Crystal record: TiPt3Se8 (C2/m)

The starting structure is that of PtSe2 (P-3m1), with 1/4 of the Pt replaced by Ti in one ordered arrangement.

We optimised the atoms and lattice with plane-wave r2SCAN+D3(BJ) in VASP, keeping the symmetry. For comparison we relaxed it with rev-vdW-DF2 (VASP).

Computing times, on virtual CPUs of a shared Intel Xeon server
Method | k-points | One run
r2SCAN+D3(BJ) (VASP) | 9×6×9 | not given
r2SCAN+D3(BJ) (GPAW) | 9×6×9 | 39 min on 8 CPUs
rev-vdW-DF2 (VASP) | 9×6×9 | not given
r2SCAN (VASP) | 9×6×9 | not given
One run is the wall time to compute the 12-atom cell from scratch, at fixed geometry with those k-points, plus any analysis of its bands, orbitals and charges, which differs between methods.

A machine-learned potential finds that this structure, once disturbed, distorts and gains at least 6 meV per atom. The density of states is a broadened average over interpolated bands, and can be 20% or more from the value at the Fermi level itself.

Property | r2SCAN+D3(BJ) | rev-vdW-DF2
Formation energy (eV/atom) | −0.615 | −0.521
Volume per atom (Å³) | 21.59 | 21.26
Density of states within 0.4 eV of E_F (states/eV per atom) | 0.25 | 0.35

It has no band gap in r2SCAN+D3(BJ), and the states at the Fermi level are mainly Ti d and Se p. The tight-binding model GFN1-xTB has no result, as it relaxes the parent to another structure.

The crystal is monoclinic (C2/m). Its primitive cell in extended XYZ format, in Å:
12
Lattice="-3.6872 0 0 0 -6.3425 -0.0084 1.8436 3.2392 11.0826" pbc="T T T"
Ti -1.844 -3.171 -0.004
Se 0 -4.187 6.847
Se 0 -2.087 9.675
Se -1.844 -1.023 6.875
Se -1.844 1.139 9.63
Se -1.844 -1.017 1.399
Se -1.844 1.084 4.227
Se 0 -4.243 1.444
Se 0 -2.08 4.199
Pt 0 0 0
Pt 0 0.034 5.547
Pt -1.844 -3.137 5.527